Relaxed structures: Nb2AsP

The amount of C in Nb2AsP was varied, by putting it in place of one As atom (site 1 of 3) in cells of 32 and 16 atoms. In each cell the atoms and the lattice relaxed.

Nb2AsP (C2), relaxed in SG4 (VASP):
{"group": "C2", "cell": {"a": 10.678, "b": 11.4, "c": 4.778, "beta": 116.53}, "sites": [["As", "2a", 0, 0.8326, 0], ["As", "2b", 0, 0.334, 0.5], ["As", "4c", 0.1231, 0.082, 0.8746], ["Nb", "2a", 0, 0.2536, 0], ["Nb", "2b", 0, 0.7479, 0.5], ["Nb", "4c", 0.1237, 0.5023, 0.8804], ["Nb", "4c", 0.1318, 0.9986, 0.3863], ["Nb", "4c", 0.2488, 0.7501, 0.256], ["P", "4c", 0.1244, 0.5823, 0.3777], ["P", "4c", 0.2499, 0.8312, 0.7554]]}

Nb2AsP (C2), relaxed in r2SCAN+D3(BJ) (our DFT code):
{"group": "C2", "cell": {"a": 10.703, "b": 11.515, "c": 4.789, "beta": 116.53}, "sites": [["As", "2a", 0, 0.8328, 0], ["As", "2b", 0, 0.3341, 0.5], ["As", "4c", 0.1233, 0.0823, 0.8746], ["Nb", "2a", 0, 0.2532, 0], ["Nb", "2b", 0, 0.7476, 0.5], ["Nb", "4c", 0.1236, 0.5019, 0.8797], ["Nb", "4c", 0.1316, 0.9984, 0.3857], ["Nb", "4c", 0.2487, 0.7498, 0.2554], ["P", "4c", 0.1246, 0.5826, 0.3773], ["P", "4c", 0.2498, 0.8316, 0.7546]]}

Nb2AsP (C2), relaxed in HSE06 (our DFT code):
{"group": "C2", "cell": {"a": 10.692, "b": 11.501, "c": 4.783, "beta": 116.57}, "sites": [["As", "2a", 0, 0.8329, 0], ["As", "2b", 0, 0.3341, 0.5], ["As", "4c", 0.1233, 0.0824, 0.8746], ["Nb", "2a", 0, 0.2531, 0], ["Nb", "2b", 0, 0.7476, 0.5], ["Nb", "4c", 0.1236, 0.5018, 0.8799], ["Nb", "4c", 0.1317, 0.9985, 0.3859], ["Nb", "4c", 0.2487, 0.7498, 0.2556], ["P", "4c", 0.1246, 0.5826, 0.3774], ["P", "4c", 0.2498, 0.8316, 0.7547]]}

C substituting for As (site 1 of 3) in Nb2AsP (C2), 12.5% C, relaxed in r2SCAN (our DFT code):
32
Lattice="3.1949 -5.7781 4.2775 3.2007 5.7799 4.2754 -4.2442 -0.0038 8.5383" pbc="T T T"
Nb 0.48 0.051 1.785
P 1.045 -1.943 3.219
Nb 0.997 2.777 3.231
C -0.509 0.982 3.739
As 3.156 3.88 4.285
Nb 1.465 0.077 4.74
Nb -1.451 0.058 5.786
P 3.686 0.949 5.854
As 2.135 -1.891 6.375
Nb 2.137 2.862 6.421
P 0.562 0.981 6.965
P -1.034 -1.924 7.487
Nb -1.033 2.872 7.471
Nb 2.648 0.009 8.04
As -2.671 0.905 8
Nb 1.203 -2.993 8.503
As 1.075 3.852 8.56
Nb -0.484 0.009 9.068
As 4.81 0.984 9.053
P 3.228 -1.929 9.637
Nb 3.183 2.887 9.64
P 1.639 0.944 10.193
As 0.044 -1.954 10.634
Nb 0.019 2.858 10.702
Nb 3.852 0.043 11.227
P -1.573 0.943 11.204
Nb 0.517 -0.009 12.3
Nb -1.041 -2.864 12.789
As 2.688 0.952 13.348
P 1.068 -1.981 13.89
Nb 1.043 2.894 13.892
Nb 1.547 -0.032 15.419

C substituting for As (site 1 of 3) in Nb2AsP (C2), 12.5% C, relaxed in PBEsol (our DFT code):
32
Lattice="3.1762 -5.6973 4.2534 3.1818 5.6983 4.2504 -4.2189 -0.0043 8.489" pbc="T T T"
Nb 0.478 0.052 1.773
P 1.038 -1.921 3.203
Nb 0.99 2.744 3.211
C -0.512 0.971 3.715
As 3.132 3.825 4.262
Nb 1.456 0.08 4.711
Nb -1.443 0.058 5.754
P 3.656 0.931 5.818
As 2.123 -1.861 6.333
Nb 2.124 2.824 6.386
P 0.56 0.962 6.925
P -1.023 -1.901 7.446
Nb -1.028 2.831 7.429
Nb 2.633 0.014 7.996
As -2.657 0.88 7.953
Nb 1.197 -2.946 8.451
As 1.068 3.792 8.512
Nb -0.477 0.015 9.017
As 4.785 0.964 8.999
P 3.21 -1.9 9.585
Nb 3.165 2.846 9.583
P 1.632 0.925 10.142
As 0.047 -1.934 10.568
Nb 0.023 2.82 10.643
P -1.561 0.928 11.139
Nb 3.834 0.045 11.164
Nb 0.514 -0.008 12.231
Nb -1.034 -2.823 12.71
As 2.674 0.937 13.27
P 1.06 -1.964 13.812
Nb 1.033 2.854 13.813
Nb 1.533 -0.028 15.326

C substituting for As (site 1 of 3) in Nb2AsP (C2), 12.5% C, relaxed in SG4 (VASP):
32
Lattice="3.174 -5.6769 4.2512 3.1795 5.6776 4.2481 -4.2149 -0.0044 8.4837" pbc="T T T"
Nb 0.479 0.053 1.772
P 1.037 -1.916 3.202
Nb 0.99 2.735 3.209
C -0.512 0.966 3.712
As 3.129 3.812 4.26
Nb 1.456 0.081 4.708
Nb -1.441 0.059 5.752
P 3.652 0.926 5.815
As 2.123 -1.853 6.327
Nb 2.123 2.813 6.383
P 0.561 0.956 6.921
P -1.02 -1.894 7.442
Nb -1.026 2.821 7.425
As -2.656 0.873 7.948
Nb 2.631 0.016 7.993
Nb 1.197 -2.933 8.445
As 1.067 3.777 8.508
Nb -0.475 0.017 9.011
As 4.783 0.959 8.994
P 3.209 -1.894 9.58
Nb 3.163 2.836 9.579
P 1.632 0.92 10.138
As 0.049 -1.929 10.561
Nb 0.024 2.811 10.637
P -1.559 0.924 11.132
Nb 3.831 0.045 11.157
Nb 0.514 -0.008 12.225
Nb -1.032 -2.811 12.701
As 2.673 0.932 13.262
P 1.06 -1.959 13.804
Nb 1.032 2.845 13.805
Nb 1.532 -0.028 15.316

C substituting for As (site 1 of 3) in Nb2AsP (C2), 12.5% C, relaxed in r2SCAN+D3(BJ) (our DFT code):
32
Lattice="3.1808 -5.7401 4.2592 3.1858 5.7404 4.2558 -4.2254 -0.0044 8.5006" pbc="T T T"
Nb 0.478 0.05 1.774
P 1.04 -1.931 3.205
Nb 0.993 2.76 3.215
C -0.51 0.975 3.721
As 3.14 3.853 4.266
Nb 1.46 0.076 4.72
Nb -1.446 0.056 5.763
P 3.668 0.941 5.828
As 2.126 -1.878 6.346
Nb 2.127 2.843 6.392
P 0.559 0.972 6.935
Nb -1.03 2.853 7.438
P -1.028 -1.912 7.455
Nb 2.637 0.009 8.005
As -2.66 0.895 7.965
Nb 1.195 -2.972 8.465
As 1.069 3.825 8.522
Nb -0.482 0.009 9.029
As 4.789 0.975 9.012
P 3.213 -1.916 9.595
Nb 3.168 2.867 9.596
P 1.632 0.935 10.15
As 0.045 -1.944 10.586
Nb 0.019 2.839 10.654
Nb 3.835 0.042 11.178
P -1.565 0.935 11.155
Nb 0.514 -0.01 12.246
Nb -1.036 -2.846 12.731
As 2.676 0.943 13.289
P 1.063 -1.971 13.83
Nb 1.037 2.873 13.83
Nb 1.54 -0.033 15.351

C substituting for As (site 1 of 3) in Nb2AsP (C2), 12.5% C, relaxed in HSE06 (our DFT code):
32
Lattice="3.1759 -5.7395 4.2544 3.1848 5.7394 4.2476 -4.2112 -0.0084 8.4801" pbc="T T T"
Nb 0.478 0.049 1.772
P 1.042 -1.931 3.198
Nb 0.994 2.759 3.208
C -0.504 0.969 3.715
As 3.138 3.852 4.259
Nb 1.463 0.077 4.71
Nb -1.436 0.054 5.75
P 3.665 0.942 5.821
As 2.124 -1.877 6.334
Nb 2.127 2.842 6.382
P 0.563 0.972 6.922
P -1.022 -1.916 7.439
Nb -1.02 2.849 7.421
As -2.648 0.893 7.947
Nb 2.64 0.007 7.991
Nb 1.198 -2.973 8.447
As 1.071 3.825 8.507
Nb -0.47 0.007 9.007
As 4.785 0.974 8.995
P 3.213 -1.916 9.58
Nb 3.171 2.864 9.575
P 1.637 0.935 10.13
As 0.051 -1.947 10.564
Nb 0.023 2.834 10.631
P -1.555 0.929 11.131
Nb 3.837 0.041 11.156
Nb 0.525 -0.017 12.221
Nb -1.031 -2.851 12.703
As 2.68 0.94 13.263
P 1.067 -1.977 13.806
Nb 1.049 2.867 13.8
Nb 1.549 -0.035 15.32

C substituting for As (site 1 of 3) in Nb2AsP (C2), 25% C, relaxed in r2SCAN (our DFT code):
16
Lattice="2.1056 0.0149 -4.253 -5.2719 -5.7539 0.0161 -5.257 5.74 -0.0165" pbc="T T T"
As -3.193 3.869 -4.234
Nb -4.88 0.077 -3.781
As 0.536 0.983 -3.766
Nb -1.094 2.876 -3.18
P -1.053 -1.934 -3.146
P -2.639 0.927 -2.641
Nb -7.903 0.067 -2.532
As -4.187 -1.905 -2.21
Nb -4.212 2.843 -2.105
Nb -0.395 0.054 -1.594
P -5.786 0.948 -1.573
P -7.367 -1.938 -1.035
Nb -7.435 2.758 -1.039
C -8.926 0.998 -0.635
Nb -3.715 -0.021 -0.51
Nb -5.128 -2.996 -0.068

C substituting for As (site 1 of 3) in Nb2AsP (C2), 25% C, relaxed in PBEsol (our DFT code):
16
Lattice="2.0893 0.008 -4.2197 -5.2318 -5.6893 0.0065 -5.2212 5.6795 -0.0097" pbc="T T T"
As -3.178 3.816 -4.199
Nb -4.855 0.078 -3.756
As 0.532 0.966 -3.739
Nb -1.088 2.842 -3.156
P -1.046 -1.918 -3.113
Nb -7.828 0.071 -2.554
P -2.624 0.907 -2.621
As -4.154 -1.885 -2.205
Nb -4.177 2.81 -2.081
Nb -0.399 0.049 -1.585
P -5.741 0.94 -1.557
P -7.306 -1.912 -1.038
Nb -7.386 2.73 -1.024
C -8.869 0.977 -0.587
Nb -3.688 -0.023 -0.504
Nb -5.096 -2.948 -0.073

C substituting for As (site 1 of 3) in Nb2AsP (C2), 25% C, relaxed in SG4 (VASP):
16
Lattice="2.0866 0.0086 -4.2175 -5.2267 -5.6694 0.0065 -5.2163 5.6598 -0.0116" pbc="T T T"
As -3.178 3.804 -4.197
Nb -4.849 0.079 -3.755
As 0.531 0.962 -3.739
Nb -1.089 2.834 -3.155
P -1.045 -1.912 -3.111
Nb -7.821 0.072 -2.552
P -2.623 0.902 -2.618
As -4.149 -1.878 -2.207
Nb -4.173 2.8 -2.08
Nb -0.399 0.049 -1.587
P -5.736 0.935 -1.557
P -7.299 -1.907 -1.037
Nb -7.378 2.724 -1.026
C -8.862 0.973 -0.595
Nb -3.686 -0.022 -0.503
Nb -5.09 -2.937 -0.076

C substituting for As (site 1 of 3) in Nb2AsP (C2), 25% C, relaxed in r2SCAN+D3(BJ) (our DFT code):
16
Lattice="2.0943 0.0103 -4.2306 -5.2441 -5.7209 0.0096 -5.2328 5.7103 -0.0123" pbc="T T T"
As -3.181 3.842 -4.212
Nb -4.866 0.076 -3.765
As 0.533 0.974 -3.746
Nb -1.088 2.86 -3.165
P -1.048 -1.925 -3.127
P -2.628 0.918 -2.628
Nb -7.851 0.069 -2.549
As -4.165 -1.894 -2.202
Nb -4.19 2.826 -2.091
Nb -0.396 0.049 -1.587
P -5.756 0.946 -1.562
P -7.327 -1.922 -1.04
Nb -7.401 2.743 -1.031
C -8.886 0.985 -0.598
Nb -3.696 -0.022 -0.507
Nb -5.107 -2.97 -0.069

C substituting for As (site 1 of 3) in Nb2AsP (C2), 25% C, relaxed in HSE06 (our DFT code):
16
Lattice="2.092 0.0124 -4.228 -5.2407 -5.7037 0.0113 -5.2273 5.6912 -0.0153" pbc="T T T"
As -3.178 3.833 -4.209
Nb -4.855 0.076 -3.76
As 0.531 0.972 -3.746
Nb -1.088 2.851 -3.163
P -1.048 -1.919 -3.124
P -2.626 0.915 -2.626
Nb -7.852 0.07 -2.536
As -4.162 -1.891 -2.203
Nb -4.187 2.82 -2.091
Nb -0.397 0.052 -1.589
P -5.751 0.941 -1.564
P -7.321 -1.92 -1.034
Nb -7.392 2.736 -1.032
C -8.877 0.982 -0.617
Nb -3.693 -0.022 -0.508
Nb -5.102 -2.965 -0.071
